Relaxed structures: Si2GeSn

In Si2GeSn, one Sn atom in 7 was replaced by Sb or Bi. All runs used one cell of 28 atoms, in which the atoms and the lattice relaxed.

Sb substituting for Sn in Si2GeSn (R3m), 1 in 7, relaxed in PBEsol (VASP):
{"group": "R3", "cell": {"a": 10.758, "c": 20.063}, "sites": [["Ge", "3a", 0, 0, 0.9571], ["Ge", "9b", 0.05, 0.8121, 0.6229], ["Ge", "9b", 0.1388, 0.4241, 0.9566], ["Sb", "3a", 0, 0, 0.3402], ["Si", "3a", 0, 0, 0.4717], ["Si", "3a", 0, 0, 0.8382], ["Si", "9b", 0.0472, 0.809, 0.1376], ["Si", "9b", 0.0483, 0.809, 0.5037], ["Si", "9b", 0.1427, 0.4293, 0.4718], ["Si", "9b", 0.1437, 0.4301, 0.8371], ["Sn", "9b", 0.0453, 0.8079, 0.0086], ["Sn", "9b", 0.1463, 0.4297, 0.3427]]}

Sb substituting for Sn in Si2GeSn (R3m), 1 in 7, relaxed in PBE (CP2K):
{"group": "R3", "cell": {"a": 10.9, "c": 20.365}, "sites": [["Ge", "3a", 0, 0, 0.9002], ["Ge", "9b", 0.0481, 0.2425, 0.5672], ["Ge", "9b", 0.1452, 0.7167, 0.9009], ["Sb", "3a", 0, 0, 0.5167], ["Si", "3a", 0, 0, 0.019], ["Si", "3a", 0, 0, 0.3854], ["Si", "9b", 0.0468, 0.2374, 0.0521], ["Si", "9b", 0.047, 0.2366, 0.6867], ["Si", "9b", 0.1423, 0.7149, 0.02], ["Si", "9b", 0.1425, 0.7139, 0.3861], ["Sn", "9b", 0.05, 0.2371, 0.1813], ["Sn", "9b", 0.1413, 0.712, 0.5153]]}
